Relaxed structures: Ba3ZrSn2O9

Biaxial strain was applied to Ba3ZrSn2O9 in the (001) plane. Positive strain is tensile. The atoms and the rest of the lattice relaxed, so that the only stress is the imposed one.

Ba3ZrSn2O9 (Cmmm), -0.75% biaxial strain in the (001) plane, relaxed in PBE (VASP):
{"group": "Cmmm", "cell": {"a": 5.889, "b": 17.667, "c": 4.238}, "sites": [["Ba", "2c", 0, 0.5, 0.5], ["Ba", "4j", 0, 0.1682, 0.5], ["O", "2d", 0, 0, 0.5], ["O", "4e", 0.25, 0.25, 0], ["O", "4j", 0, 0.3333, 0.5], ["O", "8p", 0.2487, 0.4163, 0], ["Sn", "4i", 0, 0.3335, 0], ["Zr", "2a", 0, 0, 0]]}

Ba3ZrSn2O9 (Cmmm), -1.5% biaxial strain in the (001) plane, relaxed in PBE (VASP):
{"group": "Cmmm", "cell": {"a": 5.845, "b": 17.534, "c": 4.259}, "sites": [["Ba", "2c", 0, 0.5, 0.5], ["Ba", "4j", 0, 0.1681, 0.5], ["O", "2d", 0, 0, 0.5], ["O", "4e", 0.25, 0.25, 0], ["O", "4j", 0, 0.3333, 0.5], ["O", "8p", 0.2486, 0.4162, 0], ["Sn", "4i", 0, 0.3333, 0], ["Zr", "2a", 0, 0, 0]]}

Ba3ZrSn2O9 (Cmmm), -2.25% biaxial strain in the (001) plane, relaxed in PBE (VASP):
{"group": "Cmmm", "cell": {"a": 5.8, "b": 17.4, "c": 4.28}, "sites": [["Ba", "2c", 0, 0.5, 0.5], ["Ba", "4j", 0, 0.168, 0.5], ["O", "2d", 0, 0, 0.5], ["O", "4e", 0.25, 0.25, 0], ["O", "4j", 0, 0.3333, 0.5], ["O", "8p", 0.2486, 0.4162, 0], ["Sn", "4i", 0, 0.3332, 0], ["Zr", "2a", 0, 0, 0]]}

Ba3ZrSn2O9 (Cmmm), -2.25% biaxial strain in the (001) plane, other dimensions held, relaxed in PBE (VASP):
{"group": "Cmmm", "cell": {"a": 5.8, "b": 17.4, "c": 4.219}, "sites": [["Ba", "2c", 0, 0.5, 0.5], ["Ba", "4j", 0, 0.1679, 0.5], ["O", "2d", 0, 0, 0.5], ["O", "4e", 0.25, 0.25, 0], ["O", "4j", 0, 0.3332, 0.5], ["O", "8p", 0.2485, 0.4161, 0], ["Sn", "4i", 0, 0.3332, 0], ["Zr", "2a", 0, 0, 0]]}
